Computed properties of Sc2AlIn3N6 (C2/m)

This crystal was derived from ScInN2 (R-3m; itself made from ScN by substitution) by replacing 33.3% of the Sc by Al in an ordered pattern.

We optimised the atoms and lattice with plane-wave LDA in Quantum ESPRESSO, keeping the symmetry. We then ran r2SCAN (VASP) on the result. For comparison we relaxed it with the machine-learned potential PET-MAD-S 1.6.

Computing times, on virtual CPUs of a shared server
Method | k-points | One run
LDA (Quantum ESPRESSO) | 5×5×5 | 5.8 min on 8 CPUs
r2SCAN (VASP) | 5×5×5 | not given
PET-MAD-S 1.6 | n/a | under 1 s on 1 CPU
One run is the wall time to compute the 12-atom cell from scratch, at fixed geometry with those k-points, plus any analysis of its bands, orbitals and charges, which differs between methods.

The crystal is monoclinic (C2/m). Its primitive cell in extended XYZ format, in Å:
12
Lattice="1.5763 0.9101 5.1105 0.005 -5.4868 0.0032 4.7492 -2.7477 -0.0032" pbc="T T T"
N 4.751 -4.498 1.19
N 1.51 -4.618 1.154
N 3.234 -1.871 1.19
N 4.821 -2.707 3.957
N 1.579 -2.826 3.92
N 3.096 -5.454 3.92
Al 0 0 0
Sc 1.588 -2.75 0
Sc 3.167 -5.485 0
In 4.757 -6.42 2.555
In 1.573 -0.905 2.555
In 3.165 -3.662 2.555

Sc has 6 N at 2.20 to 2.22 Å; Al has 6 N at 2.08 to 2.12 Å; In has 6 N at 2.24 to 2.37 Å.

Property | Method and value
Band gap (eV) | LDA gives 2.21, r2SCAN gives 2.77
Formation energy (eV/atom) | LDA gives −0.993, PET-MAD-S 1.6 gives −0.881
Volume per atom (Å³) | LDA gives 11.10, PET-MAD-S 1.6 gives 11.42
Bulk modulus (GPa) | PET-MAD-S 1.6 gives 207
Harmonic-mean hole mass (m_e) | LDA gives 0.48

In LDA the gap is indirect; the valence edge is mainly N p; the conduction edge is mainly Sc d.

At 0 K, PET-MAD-S 1.6 finds no imaginary vibration in a supercell of 24 atoms.